Computed properties of Be2Si2SbAs3 (C2)

This crystal was derived from Be2Si2PAs3 (C2) by replacing P by Sb.

The geometry is from HSE06 (VASP, 520 eV cutoff) under symmetry constraints. Values from r2SCAN (VASP) and the machine-learned potential SevenNet-l3i5 follow a separate relaxation.

Computing times, on virtual CPUs of a shared Intel Xeon server
Method | k-points | One run
HSE06 (VASP) | 3×3×3 | 6.9 min on 4 CPUs
r2SCAN (VASP) | 5×5×5 | 4.2 min on 1 CPU
DD-r2SCANH (VASP) | 3×3×3 | 3.6 min on 4 CPUs
SevenNet-l3i5 | n/a | under 1 s on 1 CPU
One run is the wall time to compute the 8-atom cell from scratch, at fixed geometry with those k-points, plus any analysis of its bands, orbitals and charges, which differs between methods. One run of DD-r2SCANH (VASP) leaves out the run for its permittivity. Semilocal runs correct the energies, forces and stresses of HSE06 (VASP) for a coarse k-mesh, and a single run's time leaves them out.

Spin-orbit coupling is left out of the properties listed below, though the crystal holds Sb. Optical values are for the mean permittivity over polarisations, from direct transitions, broadened by 0.1 eV or more, and lack excitons, local fields and phonons. They have a k-mesh of their own (8×8×8), which can leave them a few per cent off. For HSE06 they come from its own bands, often on a coarser mesh. The onset of absorption is not the band gap. In tests on known crystals, it was typically 23% too low in PBEsol and 8% too low in r2SCAN, but 9% too high with the hybrid HSE06. In tests on transparent crystals, the index at 589 nm was typically 11% too high in PBEsol and 6% too high in r2SCAN, and 3 or 4% off with the hybrid HSE06. The HSE06 k-mesh is coarse, which can put its gap about 0.05 eV off.

data_Be2Si2SbAs3
_symmetry_space_group_name_H-M 'C2'
_symmetry_Int_Tables_number 5
_cell_length_a 12.12
_cell_length_b 5.441
_cell_length_c 5.445
_cell_angle_alpha 90
_cell_angle_beta 116.41
_cell_angle_gamma 90
loop_
_atom_site_label
_atom_site_fract_x
_atom_site_fract_y
_atom_site_fract_z
Be1 0.1306 0.9789 0.3657
Si1 0.371 0.0061 0.1092
Sb1 0 0.2199 0.5
As1 0 0.7635 0
As2 0.2497 0.2435 0.2652

Property | Method and value
Band gap (eV) | HSE06 gives 1.40, r2SCAN gives 1.08
Formation energy (eV/atom) | HSE06 gives −0.207, r2SCAN gives −0.189, SevenNet-l3i5 gives −0.118
Volume per atom (Å³) | HSE06 gives 20.10, r2SCAN gives 20.31, SevenNet-l3i5 gives 20.59
Onset of strong absorption (10 per μm), in eV | HSE06 gives 2.99, r2SCAN gives 2.54
Reflectance at 589 nm (%) | HSE06 gives 29.9, r2SCAN gives 34.8
Refractive index at 589 nm | HSE06 gives 3.41, r2SCAN gives 3.88

In HSE06 the gap is direct; the valence edge is mainly As p and Sb p. PBEsol in the program VASP disagrees on the band gap, giving 0.66 eV.

At 0 K, SevenNet-l3i5 finds no imaginary vibration in a supercell of 64 atoms.